Relaxed structures: RuNi

Films of RuNi with (110) faces were cut to different thicknesses. Each has the bulk's composition, and bare surfaces. Indices refer to the conventional cell of the ordered crystal (P4/mmm). On the cubic axes of the simpler crystal in which Ni and Ru aren't told apart, (110) is of the type {100}. The in-plane lattice was held at the bulk's, and all atoms relaxed.

The (110) surface of RuNi (P4/mmm), 5.5 Å film, relaxed in PBE (VASP):
6
Lattice="3.6797 0 0 0 3.6691 0 0 0 16.6691" pbc="T T F"
Ru 1.84 0 6.554
Ni 0 1.835 6.596
Ni 0 0 8.335
Ru 1.84 1.835 8.335
Ru 1.84 0 10.115
Ni 0 1.835 10.073

The (110) surface of RuNi (P4/mmm), 9.2 Å film, relaxed in PBE (VASP):
10
Lattice="3.6797 0 0 0 3.6691 0 0 0 20.3382" pbc="T T F"
Ru 1.84 0 6.57
Ni 0 1.835 6.583
Ru 1.84 1.835 8.28
Ni 0 0 8.352
Ru 1.84 0 10.169
Ni 0 1.835 10.169
Ni 0 0 11.986
Ru 1.84 1.835 12.059
Ru 1.84 0 13.768
Ni 0 1.835 13.755

The (110) surface of RuNi (P4/mmm), 12.8 Å film, relaxed in PBE (VASP):
14
Lattice="3.6797 0 0 0 3.6691 0 0 0 24.0073" pbc="T T F"
Ru 1.84 0 6.57
Ni 0 1.835 6.576
Ni 0 0 8.347
Ru 1.84 1.835 8.273
Ru 1.84 0 10.187
Ni 0 1.835 10.165
Ni 0 0 12.004
Ru 1.84 1.835 12.004
Ru 1.84 0 13.82
Ni 0 1.835 13.843
Ni 0 0 15.66
Ru 1.84 1.835 15.734
Ru 1.84 0 17.437
Ni 0 1.835 17.431

The (110) surface of RuNi (P4/mmm), 16.5 Å film, relaxed in PBE (VASP):
18
Lattice="3.6797 0 0 0 3.6691 0 0 0 27.6763" pbc="T T F"
Ru 1.84 0 6.562
Ni 0 1.835 6.583
Ni 0 0 8.342
Ru 1.84 1.835 8.284
Ru 1.84 0 10.18
Ni 0 1.835 10.168
Ni 0 0 12.001
Ru 1.84 1.835 12.005
Ru 1.84 0 13.838
Ni 0 1.835 13.838
Ni 0 0 15.676
Ru 1.84 1.835 15.672
Ru 1.84 0 17.496
Ni 0 1.835 17.508
Ni 0 0 19.335
Ru 1.84 1.835 19.393
Ru 1.84 0 21.114
Ni 0 1.835 21.093
